Relaxed structures: Ga3AlP4

One point defect at a time was put into Ga3AlP4: Al vacancy; P-on-Ga antisite (site 2 of 2); F interstitial. The perfect cell has 32 atoms. Its lattice was held, and the atoms relaxed.

A neutral Al vacancy in Ga3AlP4 (P-4m2), 32-atom cell, spin-polarized, relaxed in PBE:
{"group": "I-4m2", "cell": {"a": 7.795, "c": 21.989}, "sites": [["Al", "2b", 0, 0, 0.5], ["Al", "4f", 0, 0.5, 0.0027], ["Ga", "2c", 0, 0.5, 0.25], ["Ga", "2d", 0, 0.5, 0.75], ["Ga", "4e", 0, 0, 0.2494], ["Ga", "16j", 0.2461, 0.2504, 0.8763], ["P", "8i", 0, 0.2481, 0.4369], ["P", "8i", 0, 0.2499, 0.1869], ["P", "8i", 0, 0.25, 0.6878], ["P", "8i", 0, 0.2546, 0.9395]]}

A neutral P-on-Ga antisite (site 2 of 2) in Ga3AlP4 (P-4m2), 32-atom cell, spin-polarized, relaxed in PBE:
32
Lattice="0 7.7952 0 -7.7952 0 0 3.8976 3.8976 10.9947" pbc="T T T"
P -5.846 3.904 1.372
P -1.949 3.899 1.368
P -5.846 7.789 1.372
P -1.949 7.793 1.368
Ga -5.846 1.949 2.749
Ga -1.949 1.949 2.749
Ga -1.949 5.846 2.748
Ga -5.846 5.846 2.751
P -3.9 1.949 4.136
P 0.002 1.949 4.136
P -3.901 5.846 4.13
P 0.003 5.846 4.13
Al -3.901 3.9 5.503
Al 0.004 3.9 5.503
Al -3.901 7.793 5.503
Al 0.004 7.793 5.503
P -1.949 3.905 6.857
P 1.949 3.927 6.888
P -1.949 7.788 6.857
P 1.949 7.766 6.888
Ga -1.949 5.846 8.243
Ga -1.949 9.744 8.21
Ga 1.949 5.846 8.279
P 1.949 9.744 8.254
P -3.89 5.846 9.624
P -0.007 5.846 9.624
P -3.872 9.744 9.599
P -0.026 9.744 9.599
Ga -3.898 3.899 10.991
Ga 0 3.899 10.991
Ga -3.898 7.794 10.991
Ga 0 7.794 10.991

A neutral F interstitial in Ga3AlP4 (P-4m2), 32-atom cell, relaxed in PBE:
33
Lattice="0 7.7952 0 -7.7952 0 0 3.8976 3.8976 10.9947" pbc="T T T"
P -5.821 3.955 1.319
P -1.962 3.955 1.319
P -5.821 7.781 1.319
P -1.962 7.781 1.319
Ga -5.788 1.97 2.618
Ga -1.994 1.97 2.618
Ga -5.905 5.868 2.77
Ga -1.878 5.868 2.77
P 0.006 1.97 3.821
P -3.891 1.97 4.079
P -3.891 5.868 4.056
P 0.006 5.868 4.232
Al -3.891 3.944 5.438
Al -3.891 7.792 5.438
Al 0.006 3.674 5.554
Al 0.006 8.062 5.554
F 0.006 9.766 6.488
P -2 3.953 6.845
P 2.013 3.953 6.845
P -2 7.783 6.845
P 2.013 7.783 6.845
Ga -1.97 5.868 8.221
Ga 1.982 5.868 8.221
Ga -1.986 9.766 8.192
Ga 1.999 9.766 8.192
P 0.006 9.766 9.533
P -3.891 5.868 9.628
P 0.006 5.868 9.581
P -3.891 9.766 9.621
Ga 0.006 3.882 10.923
Ga 0.006 7.854 10.923
Ga -3.891 3.915 10.982
Ga -3.891 7.821 10.982
